Relaxed structures: SnO

The amount of In in a sheet of SnO was varied, by putting it in place of one Sn atom in cells of 36, 16 and 8 atoms. In each cell the atoms and the in-plane lattice relaxed.

A sheet of SnO, relaxed in PBEsol (VASP):
4
Lattice="3.7818 0 0 0 3.7818 0 0 0 15.3199" pbc="T T F"
Sn 1.891 0 6.482
O 0 0 7.66
O 1.891 1.891 7.66
Sn 0 1.891 8.838

A sheet of SnO, relaxed in MS2 (GPAW):
4
Lattice="3.7584 0 0 0 3.7584 0 0 0 15.3199" pbc="T T F"
Sn 1.879 0 6.484
O 0 0 7.66
O 1.879 1.879 7.66
Sn 0 1.879 8.836

In substituting for Sn in a sheet of SnO, 5.56% In, relaxed in PBEsol (VASP):
36
Lattice="11.3737 0 0 0 11.3737 0 0 0 15.3199" pbc="T T F"
Sn 1.93 3.826 6.479
Sn 5.687 3.804 6.503
Sn 9.443 3.826 6.479
Sn 1.909 7.582 6.503
Sn 5.687 7.582 6.499
Sn 9.465 7.582 6.503
Sn 1.93 11.339 6.479
Sn 9.443 11.339 6.479
Sn 5.687 11.361 6.503
O 1.943 1.896 7.594
O 9.431 1.896 7.594
O 0 3.838 7.594
O 0 11.327 7.594
O 5.687 1.896 7.663
O 3.802 3.809 7.684
O 7.571 3.809 7.684
O 1.914 5.698 7.684
O 5.687 5.696 7.678
O 9.46 5.698 7.684
O 0 7.582 7.663
O 3.8 7.582 7.678
O 7.574 7.582 7.678
O 1.914 9.467 7.684
O 5.687 9.469 7.678
O 9.46 9.467 7.684
O 3.802 11.356 7.684
O 7.571 11.356 7.684
In 0 1.896 8.66
Sn 3.789 1.896 8.834
Sn 7.585 1.896 8.834
Sn 0 5.685 8.834
Sn 0 9.48 8.834
Sn 3.801 5.697 8.862
Sn 7.572 5.697 8.862
Sn 3.801 9.468 8.862
Sn 7.572 9.468 8.862

In substituting for Sn in a sheet of SnO, 12.5% In, relaxed in PBEsol (VASP):
16
Lattice="7.607 0 0 0 7.607 0 0 0 15.3199" pbc="T T F"
Sn 1.933 3.834 6.504
Sn 5.674 3.834 6.504
Sn 1.933 7.576 6.504
Sn 5.674 7.576 6.504
O 1.947 1.902 7.616
O 5.661 1.902 7.616
O 0 3.848 7.616
O 0 7.562 7.616
O 3.804 3.825 7.705
O 1.923 5.705 7.705
O 5.684 5.705 7.705
O 3.804 7.585 7.705
In 0 1.902 8.683
Sn 3.804 1.902 8.842
Sn 0 5.705 8.842
Sn 3.804 5.705 8.891

In substituting for Sn in a sheet of SnO, 25% In, relaxed in PBEsol (VASP):
8
Lattice="-3.8274 3.8274 0 -3.8274 -3.8274 0 0 0 15.3199" pbc="T T F"
Sn -5.741 0 6.524
Sn -1.914 0 6.524
O -3.827 0.024 7.662
O -5.717 1.914 7.662
O -1.937 1.914 7.662
O -3.827 3.804 7.662
In -3.827 -1.914 8.736
Sn -3.827 1.914 8.847

In substituting for Sn in a sheet of SnO, 25% In, relaxed in PBE (GPAW):
8
Lattice="-3.8807 3.8807 0 -3.8807 -3.8807 0 0 0 15.3199" pbc="T T F"
Sn -5.821 0 6.526
Sn -1.94 0 6.526
O -3.881 0.023 7.661
O -5.798 1.94 7.661
O -1.963 1.94 7.661
O -3.881 3.858 7.661
In -3.881 -1.94 8.74
Sn -3.881 1.94 8.844

In substituting for Sn in a sheet of SnO, 25% In, relaxed in MS2 (GPAW):
8
Lattice="-3.8012 3.8012 0 -3.8012 -3.8012 0 0 0 15.3199" pbc="T T F"
Sn -5.702 0 6.523
Sn -1.901 0 6.523
O -3.801 0.025 7.662
O -5.677 1.901 7.662
O -1.925 1.901 7.662
O -3.801 3.777 7.662
In -3.801 -1.901 8.745
Sn -3.801 1.901 8.839
